Relaxed structures: Rh3AgB4

A uniaxial stress strained Rh3AgB4 along [001]. Positive strain is tensile. Indices refer to the conventional cell of the ordered crystal (Pmm2). The atoms and the rest of the lattice relaxed, so that the only stress is the imposed one.

Rh3AgB4 (Pmm2), +0.5% uniaxial strain along [001], relaxed in PBE (GPAW):
{"group": "Pmm2", "cell": {"a": 3.593, "b": 3.759, "c": 6.34}, "sites": [["Ag", "1a", 0, 0, 0.6724], ["B", "2g", 0, 0.2539, 0.0184], ["B", "2h", 0.5, 0.252, 0.4811], ["Rh", "1b", 0, 0.5, 0.333], ["Rh", "1c", 0.5, 0, 0.1648], ["Rh", "1d", 0.5, 0.5, 0.8308]]}

Rh3AgB4 (Pmm2), +1% uniaxial strain along [001], relaxed in PBE (GPAW):
{"group": "Pmm2", "cell": {"a": 3.602, "b": 3.734, "c": 6.371}, "sites": [["Ag", "1a", 0, 0, 0.6722], ["B", "2g", 0, 0.2536, 0.0185], ["B", "2h", 0.5, 0.2518, 0.4807], ["Rh", "1b", 0, 0.5, 0.333], ["Rh", "1c", 0.5, 0, 0.1649], ["Rh", "1d", 0.5, 0.5, 0.8314]]}

Rh3AgB4 (Pmm2), +1.5% uniaxial strain along [001], relaxed in PBE (GPAW) (doubtful):
{"group": "Pmm2", "cell": {"a": 3.608, "b": 3.712, "c": 6.403}, "sites": [["Ag", "1a", 0, 0, 0.672], ["B", "2g", 0, 0.2534, 0.0186], ["B", "2h", 0.5, 0.2517, 0.4803], ["Rh", "1b", 0, 0.5, 0.3329], ["Rh", "1c", 0.5, 0, 0.1651], ["Rh", "1d", 0.5, 0.5, 0.8322]]}

Rh3AgB4 (Pmm2), +1.5% uniaxial strain along [001], other dimensions held, relaxed in PBE (GPAW):
{"group": "Pmm2", "cell": {"a": 3.585, "b": 3.784, "c": 6.403}, "sites": [["Ag", "1a", 0, 0, 0.6725], ["B", "2g", 0, 0.2544, 0.019], ["B", "2h", 0.5, 0.2513, 0.4795], ["Rh", "1b", 0, 0.5, 0.3321], ["Rh", "1c", 0.5, 0, 0.165], ["Rh", "1d", 0.5, 0.5, 0.8334]]}
